Trigonal RuCu5Al from first principles

RuCu5Al was modelled from NiCu5Al (R3m; itself made from Cu by substitution) by replacing Ni by Pt, then replacing Pt by Ru.

Our DFT code relaxed the cell in r2SCAN, with our DFT code's soft PAW datasets, plane waves to 500 eV, Gaussian smearing of 0.1 eV. A copy was also relaxed with the hybrid HSE06 (our DFT code) and the machine-learned potential PET-OMAD-S.

Computing times, on virtual CPUs of a shared AMD EPYC server
Method | k-points | One run
r2SCAN (our DFT code) | 14×14×14 | 3.4 min on 1 CPU
r2SCAN (VASP) | 14×14×14 | not given
r2SCAN (our DFT code, second run) | 14×14×14 | 2.2 min on 1 CPU
HSE06 (our DFT code) | 11×11×11 | 67 s on 16 CPUs
PET-OMAD-S | n/a | under 1 s on 1 CPU
One run is the wall time to compute the 7-atom cell from scratch, at fixed geometry with those k-points, plus any analysis of its bands, orbitals and charges, which differs between methods.

HSE06 tends to make a metal's bands too wide and its moments too large, so a GGA is often nearer to measurement. The density of states is a broadened average over interpolated bands, and can be 20% or more from the value at the Fermi level itself.

data_RuCu5Al
_symmetry_space_group_name_H-M 'R3m'
_symmetry_Int_Tables_number 160
_cell_length_a 2.621
_cell_length_b 2.621
_cell_length_c 43.554
_cell_angle_alpha 90
_cell_angle_beta 90
_cell_angle_gamma 120
loop_
_atom_site_label
_atom_site_fract_x
_atom_site_fract_y
_atom_site_fract_z
Al1 0 0 0.8586
Ru1 0 0 0.4276
Cu1 0 0 0.999
Cu2 0 0 0.7118
Cu3 0 0 0.1442
Cu4 0 0 0.5728
Cu5 0 0 0.2861

Property | r2SCAN | HSE06 | PET-OMAD-S
Formation energy (eV/atom) | 0.070 | 0.085 | 0.069
Volume per atom (Å³) | 12.34 | 12.67 | 12.22
Bulk modulus (GPa) | n/a | n/a | 162
Density of states at E_F (states/eV per atom) | 0.58 | 0.45 | n/a

It has no band gap in r2SCAN. It has none in HSE06 either.

At 0 K, PET-OMAD-S finds no imaginary vibration at the zone centre. In r2SCAN it is unstable against its elements.